Relaxed structures: Cu2S

In Cu2S, every Cu atom was replaced by Li, Ag or In. Each began in the structure of Cu2S, and the atoms and the lattice relaxed within its symmetry.

Li2S (Pn-3m), unstable to distortion according to a learned potential, relaxed in PBEsol:
{"group": "Pn-3m", "origin": 2, "cell": {"a": 5.197}, "sites": [["Li", "4c", 0, 0, 0.5], ["S", "2a", 0.25, 0.25, 0.25]]}

Li2S (Pn-3m), unstable to distortion according to a learned potential, relaxed in r2SCAN:
{"group": "Pn-3m", "origin": 2, "cell": {"a": 5.223}, "sites": [["Li", "4c", 0, 0, 0.5], ["S", "2a", 0.25, 0.25, 0.25]]}

Ag2S (Pn-3m), relaxed in r2SCAN:
{"group": "Pn-3m", "origin": 2, "cell": {"a": 5.394}, "sites": [["Ag", "4c", 0, 0, 0.5], ["S", "2a", 0.25, 0.25, 0.25]]}

In2S (Pn-3m), unstable to distortion according to a learned potential, relaxed in PBEsol:
{"group": "Pn-3m", "origin": 2, "cell": {"a": 6.286}, "sites": [["In", "4c", 0, 0, 0.5], ["S", "2a", 0.25, 0.25, 0.25]]}
